Relaxed structures: TiGa3

In TiGa3, every Ti atom was replaced by Zr or Ta. Each began in the structure of TiGa3, and the atoms and the lattice relaxed within its symmetry.

ZrGa3 (I4/mmm), relaxed in optB88-vdW (CP2K):
{"group": "I4/mmm", "cell": {"a": 3.931, "c": 9.267}, "sites": [["Ga", "2b", 0, 0, 0.5], ["Ga", "4d", 0, 0.5, 0.25], ["Zr", "2a", 0, 0, 0]]}

ZrGa3 (I4/mmm), held on the lattice of TiGa3, relaxed in PBEsol (our DFT code):
{"group": "I4/mmm", "cell": {"a": 3.745, "c": 8.677}, "sites": [["Ga", "2b", 0, 0, 0.5], ["Ga", "4d", 0, 0.5, 0.25], ["Zr", "2a", 0, 0, 0]]}

ZrGa3 (I4/mmm), held on the lattice of TiGa3, relaxed in optB88-vdW (CP2K):
{"group": "I4/mmm", "cell": {"a": 3.813, "c": 8.907}, "sites": [["Ga", "2b", 0, 0, 0.5], ["Ga", "4d", 0, 0.5, 0.25], ["Zr", "2a", 0, 0, 0]]}
